Crystal record: Nb5Mn (P4/mmm)

The starting structure is a calculated one from the Alexandria database (agm003299312).

Method
We optimised the atoms and lattice with plane-wave r2SCAN in our DFT code, keeping the symmetry. We then ran the hybrid HSE06 (our DFT code) on the result. For comparison we relaxed it with PBEsol (our DFT code) and the machine-learned potential MACE-MPA-0.

Computing times, on virtual CPUs of a shared AMD EPYC server
Method | k-points | One run
r2SCAN (our DFT code) | 13×13×4 | 49 s on 1 CPU
r2SCAN (VASP) | 13×13×4 | not given
PBEsol (our DFT code) | 13×13×4 | 29 s on 1 CPU
TM (VASP) | 13×13×4 | not given
r2SCAN (our DFT code, second run) | 13×13×4 | 45 s on 1 CPU
HISS (our DFT code) | 12×12×4 | 42 s on 8 CPUs
HSE06 (our DFT code) | 12×12×4 | 41 s on 8 CPUs
MACE-MPA-0 | n/a | under 1 s on 1 CPU
One run is the wall time to compute the 6-atom cell from scratch, at fixed geometry with those k-points, plus any analysis of its bands, orbitals and charges, which differs between methods.

The properties listed below are for a state with no moment on Mn. The formation energy's elemental references include antiferromagnetic fcc Mn. HSE06 tends to make a metal's bands too wide and its moments too large, so a GGA is often nearer to measurement. The density of states is a broadened average over interpolated bands, and can be 20% or more from the value at the Fermi level itself.

Structure
data_Nb5Mn
_symmetry_space_group_name_H-M 'P4/mmm'
_symmetry_Int_Tables_number 123
_cell_length_a 3.197
_cell_length_b 3.197
_cell_length_c 9.828
_cell_angle_alpha 90
_cell_angle_beta 90
_cell_angle_gamma 90
loop_
_atom_site_label
_atom_site_fract_x
_atom_site_fract_y
_atom_site_fract_z
Mn1 0.5 0.5 0.5
Nb1 0 0 0
Nb2 0 0 0.3487
Nb3 0.5 0.5 0.1709

Properties
Property | r2SCAN | HSE06 | PBEsol | MACE-MPA-0
Formation energy (eV/atom) | 0.045 | n/a | −0.018 | −0.031
Volume per atom (Å³) | 16.74 | n/a | 16.29 | 17.00
Bulk modulus (GPa) | n/a | n/a | 196 | 181
Density of states at E_F (states/eV per atom) | 0.92 | 0.79 | 0.94 | n/a
Shear modulus (GPa) | n/a | n/a | 48 | 30
Debye temperature from elasticity (K) | n/a | n/a | 309 | 248
Highest phonon at Γ (cm⁻¹) | n/a | n/a | 258 | 246

It has no band gap in r2SCAN, and the states at the Fermi level are mainly Nb d. It has none in HISS or HSE06 either.

Stability
At 0 K, PBEsol finds no imaginary vibration at the zone centre. In r2SCAN it is unstable against its elements.